Relaxed structures: Hg2SnSiP4

In Hg2SnSiP4, every Si atom was replaced by Ge or Pb. Each began in the structure of Hg2SnSiP4, and the atoms and the lattice relaxed within its symmetry.

Hg2SnSiP4 (I-4), relaxed in LDA (VASP):
{"group": "I-4", "cell": {"a": 5.704, "c": 11.068}, "sites": [["Hg", "2a", 0, 0, 0], ["Hg", "2d", 0, 0.5, 0.75], ["P", "8g", 0.2288, 0.2704, 0.3663], ["Si", "2c", 0, 0.5, 0.25], ["Sn", "2b", 0, 0, 0.5]]}

Hg2SnSiP4 (I-4), relaxed in N12 (VASP):
{"group": "I-4", "cell": {"a": 5.733, "c": 11.034}, "sites": [["Hg", "2a", 0, 0, 0], ["Hg", "2d", 0, 0.5, 0.75], ["P", "8g", 0.2236, 0.2716, 0.3659], ["Si", "2c", 0, 0.5, 0.25], ["Sn", "2b", 0, 0, 0.5]]}

Hg2SnSiP4 (I-4), relaxed in r2SCAN+SOC (our DFT code):
{"group": "I-4", "cell": {"a": 5.759, "c": 11.128}, "sites": [["Hg", "2a", 0, 0, 0], ["Hg", "2d", 0, 0.5, 0.75], ["P", "8g", 0.2269, 0.271, 0.3662], ["Si", "2c", 0, 0.5, 0.25], ["Sn", "2b", 0, 0, 0.5]]}

Hg2SnSiP4 (I-4), relaxed in vdW-DF-C09 (SIESTA):
{"group": "I-4", "cell": {"a": 5.753, "c": 11.198}, "sites": [["Hg", "2a", 0, 0, 0], ["Hg", "2d", 0, 0.5, 0.75], ["P", "8g", 0.229, 0.7314, 0.1339], ["Si", "2c", 0, 0.5, 0.25], ["Sn", "2b", 0, 0, 0.5]]}

Hg2SnGeP4 (I-4), relaxed in LDA (VASP):
{"group": "I-4", "cell": {"a": 5.743, "c": 11.217}, "sites": [["Ge", "2c", 0, 0.5, 0.25], ["Hg", "2a", 0, 0, 0], ["Hg", "2d", 0, 0.5, 0.75], ["P", "8g", 0.2352, 0.2645, 0.3691], ["Sn", "2b", 0, 0, 0.5]]}

Hg2SnGeP4 (I-4), relaxed in N12 (VASP):
{"group": "I-4", "cell": {"a": 5.778, "c": 11.223}, "sites": [["Ge", "2c", 0, 0.5, 0.25], ["Hg", "2a", 0, 0, 0], ["Hg", "2d", 0, 0.5, 0.75], ["P", "8g", 0.231, 0.2643, 0.3692], ["Sn", "2b", 0, 0, 0.5]]}

Hg2SnGeP4 (I-4), relaxed in r2SCAN+SOC (our DFT code):
{"group": "I-4", "cell": {"a": 5.797, "c": 11.29}, "sites": [["Ge", "2c", 0, 0.5, 0.25], ["Hg", "2a", 0, 0, 0], ["Hg", "2d", 0, 0.5, 0.75], ["P", "8g", 0.2336, 0.2648, 0.3691], ["Sn", "2b", 0, 0, 0.5]]}

Hg2SnGeP4 (I-4), relaxed in r2SCANh (VASP):
{"group": "I-4", "cell": {"a": 5.801, "c": 11.258}, "sites": [["Ge", "2c", 0, 0.5, 0.25], ["Hg", "2a", 0, 0, 0], ["Hg", "2d", 0, 0.5, 0.75], ["P", "8g", 0.2308, 0.2647, 0.3692], ["Sn", "2b", 0, 0, 0.5]]}

Hg2SnGeP4 (I-4), relaxed in vdW-DF-C09 (SIESTA):
{"group": "I-4", "cell": {"a": 5.797, "c": 11.384}, "sites": [["Ge", "2c", 0, 0.5, 0.25], ["Hg", "2a", 0, 0, 0], ["Hg", "2d", 0, 0.5, 0.75], ["P", "8g", 0.2359, 0.7389, 0.1307], ["Sn", "2b", 0, 0, 0.5]]}

Hg2SnPbP4 (I-4), relaxed in PBEsol (our DFT code):
{"group": "I-4", "cell": {"a": 5.915, "c": 11.786}, "sites": [["Hg", "2a", 0, 0, 0], ["Hg", "2d", 0, 0.5, 0.75], ["P", "8g", 0.2427, 0.7442, 0.6219], ["Pb", "2c", 0, 0.5, 0.25], ["Sn", "2b", 0, 0, 0.5]]}

Hg2SnPbP4 (I-4), relaxed in LDA (VASP):
{"group": "I-4", "cell": {"a": 5.877, "c": 11.713}, "sites": [["Hg", "2a", 0, 0, 0], ["Hg", "2d", 0, 0.5, 0.75], ["P", "8g", 0.2428, 0.7444, 0.6219], ["Pb", "2c", 0, 0.5, 0.25], ["Sn", "2b", 0, 0, 0.5]]}

Hg2SnPbP4 (I-4), relaxed in N12 (VASP):
{"group": "I-4", "cell": {"a": 5.918, "c": 11.739}, "sites": [["Hg", "2a", 0, 0, 0], ["Hg", "2d", 0, 0.5, 0.75], ["P", "8g", 0.2425, 0.7489, 0.6218], ["Pb", "2c", 0, 0.5, 0.25], ["Sn", "2b", 0, 0, 0.5]]}

Hg2SnPbP4 (I-4), relaxed in r2SCAN+SOC (our DFT code):
{"group": "I-4", "cell": {"a": 5.936, "c": 11.798}, "sites": [["Hg", "2a", 0, 0, 0], ["Hg", "2d", 0, 0.5, 0.75], ["P", "8g", 0.243, 0.7461, 0.622], ["Pb", "2c", 0, 0.5, 0.25], ["Sn", "2b", 0, 0, 0.5]]}

Hg2SnPbP4 (I-4), relaxed in HSE06 (our DFT code):
{"group": "I-4", "cell": {"a": 5.952, "c": 11.785}, "sites": [["Hg", "2a", 0, 0, 0], ["Hg", "2d", 0, 0.5, 0.75], ["P", "8g", 0.2434, 0.7495, 0.6222], ["Pb", "2c", 0, 0.5, 0.25], ["Sn", "2b", 0, 0, 0.5]]}

Hg2SnPbP4 (I-4), relaxed in r2SCANh (VASP):
{"group": "I-4", "cell": {"a": 5.942, "c": 11.77}, "sites": [["Hg", "2a", 0, 0, 0], ["Hg", "2d", 0, 0.5, 0.75], ["P", "8g", 0.243, 0.7492, 0.622], ["Pb", "2c", 0, 0.5, 0.25], ["Sn", "2b", 0, 0, 0.5]]}

Hg2SnPbP4 (I-4), relaxed in vdW-DF-C09 (SIESTA):
{"group": "I-4", "cell": {"a": 5.929, "c": 11.877}, "sites": [["Hg", "2a", 0, 0, 0], ["Hg", "2d", 0, 0.5, 0.75], ["P", "8g", 0.2407, 0.2575, 0.8782], ["Pb", "2c", 0, 0.5, 0.25], ["Sn", "2b", 0, 0, 0.5]]}

Hg2SnGeP4 (I-4), held on the lattice of Hg2SnSiP4, relaxed in r2SCAN (our DFT code):
{"group": "I-4", "cell": {"a": 5.782, "c": 11.122}, "sites": [["Ge", "2c", 0, 0.5, 0.25], ["Hg", "2a", 0, 0, 0], ["Hg", "2d", 0, 0.5, 0.75], ["P", "8g", 0.2321, 0.2649, 0.369], ["Sn", "2b", 0, 0, 0.5]]}

Hg2SnGeP4 (I-4), held on the lattice of Hg2SnSiP4, relaxed in PBEsol (our DFT code):
{"group": "I-4", "cell": {"a": 5.738, "c": 11.113}, "sites": [["Ge", "2c", 0, 0.5, 0.25], ["Hg", "2a", 0, 0, 0], ["Hg", "2d", 0, 0.5, 0.75], ["P", "8g", 0.2354, 0.7356, 0.131], ["Sn", "2b", 0, 0, 0.5]]}

Hg2SnGeP4 (I-4), held on the lattice of Hg2SnSiP4, relaxed in LDA (VASP):
{"group": "I-4", "cell": {"a": 5.704, "c": 11.068}, "sites": [["Ge", "2c", 0, 0.5, 0.25], ["Hg", "2a", 0, 0, 0], ["Hg", "2d", 0, 0.5, 0.75], ["P", "8g", 0.2353, 0.2645, 0.369], ["Sn", "2b", 0, 0, 0.5]]}

Hg2SnGeP4 (I-4), held on the lattice of Hg2SnSiP4, relaxed in N12 (VASP):
{"group": "I-4", "cell": {"a": 5.733, "c": 11.034}, "sites": [["Ge", "2c", 0, 0.5, 0.25], ["Hg", "2a", 0, 0, 0], ["Hg", "2d", 0, 0.5, 0.75], ["P", "8g", 0.2314, 0.2644, 0.3691], ["Sn", "2b", 0, 0, 0.5]]}

Hg2SnGeP4 (I-4), held on the lattice of Hg2SnSiP4, relaxed in r2SCAN+SOC (our DFT code):
{"group": "I-4", "cell": {"a": 5.759, "c": 11.128}, "sites": [["Ge", "2c", 0, 0.5, 0.25], ["Hg", "2a", 0, 0, 0], ["Hg", "2d", 0, 0.5, 0.75], ["P", "8g", 0.2339, 0.2648, 0.369], ["Sn", "2b", 0, 0, 0.5]]}

Hg2SnGeP4 (I-4), held on the lattice of Hg2SnSiP4, relaxed in HSE06 (our DFT code):
{"group": "I-4", "cell": {"a": 5.772, "c": 11.125}, "sites": [["Ge", "2c", 0, 0.5, 0.25], ["Hg", "2a", 0, 0, 0], ["Hg", "2d", 0, 0.5, 0.75], ["P", "8g", 0.2318, 0.2643, 0.3692], ["Sn", "2b", 0, 0, 0.5]]}

Hg2SnGeP4 (I-4), held on the lattice of Hg2SnSiP4, relaxed in r2SCANh (VASP):
{"group": "I-4", "cell": {"a": 5.763, "c": 11.097}, "sites": [["Ge", "2c", 0, 0.5, 0.25], ["Hg", "2a", 0, 0, 0], ["Hg", "2d", 0, 0.5, 0.75], ["P", "8g", 0.2312, 0.2647, 0.3691], ["Sn", "2b", 0, 0, 0.5]]}

Hg2SnGeP4 (I-4), held on the lattice of Hg2SnSiP4, relaxed in vdW-DF-C09 (SIESTA):
{"group": "I-4", "cell": {"a": 5.753, "c": 11.197}, "sites": [["Ge", "2c", 0, 0.5, 0.25], ["Hg", "2a", 0, 0, 0], ["Hg", "2d", 0, 0.5, 0.75], ["P", "8g", 0.2358, 0.7387, 0.1308], ["Sn", "2b", 0, 0, 0.5]]}
